Relaxed structures: MnZnTe2

One point defect at a time was put into MnZnTe2: Te-on-Mn antisite; Te vacancy (next to 3 Mn and 1 Zn). The perfect cell has 28 atoms. Its lattice was held, and the atoms relaxed.

A neutral Te-on-Mn antisite in MnZnTe2 (R3m), 28-atom cell, spin-polarized, not the ground state, relaxed in PBEsol (VASP):
28
Lattice="-4.3518 -5.0251 -7.118 6.5278 -1.2563 -7.118 2.1759 -6.2813 7.118" pbc="T T T"
Mn 2.271 -6.239 -14.001
Te 2.24 -8.731 -10.053
Te 4.41 -4.992 -9.883
Te 0.132 -5.044 -9.761
Mn 4.345 -4.927 -7.182
Mn 0.248 -5.05 -7.07
Te 4.334 -9.942 -6.278
Te 2.357 -6.44 -6.294
Te -1.991 -6.337 -6.277
Te 4.26 -2.372 -6.298
Zn 4.418 -10.014 -3.676
Zn 2.276 -6.252 -3.699
Zn 6.585 -6.214 -3.703
Zn 4.376 -2.49 -3.687
Zn -2.055 -6.244 -3.635
Zn 0.052 -2.448 -3.589
Zn 0.052 -10.043 -2.911
Te 4.431 -7.497 -2.765
Te 2.224 -3.747 -2.757
Te 0.101 -7.446 -2.642
Te 5.2 -4.524 -0.324
Mn 4.37 -7.161 -0.126
Mn 2.5 -3.871 -0.112
Mn 0.05 -7.513 0.056
Te 2.324 -8.752 0.842
Te 0.09 -4.902 0.751
Te 3.538 -5.469 1.718
Te 2.081 -6.296 4.668

A neutral Te vacancy (next to 3 Mn and 1 Zn) in MnZnTe2 (R3m), 28-atom cell, spin-polarized, not the ground state, relaxed in PBEsol (VASP):
{"group": "R3", "cell": {"a": 11.514, "c": 21.354}, "sites": [["Mn", "3a", 0, 0, 0.1414], ["Mn", "9b", 0.0403, 0.2011, 0.7996], ["Mn", "9b", 0.1484, 0.7175, 0.1472], ["Te", "3a", 0, 0, 0.2679], ["Te", "9b", 0.0459, 0.2334, 0.9284], ["Te", "9b", 0.0532, 0.2474, 0.4318], ["Te", "9b", 0.1396, 0.7197, 0.7661], ["Te", "9b", 0.1552, 0.7109, 0.2751], ["Zn", "3a", 0, 0, 0.6913], ["Zn", "9b", 0.0503, 0.2422, 0.3058], ["Zn", "9b", 0.139, 0.7122, 0.6405]]}
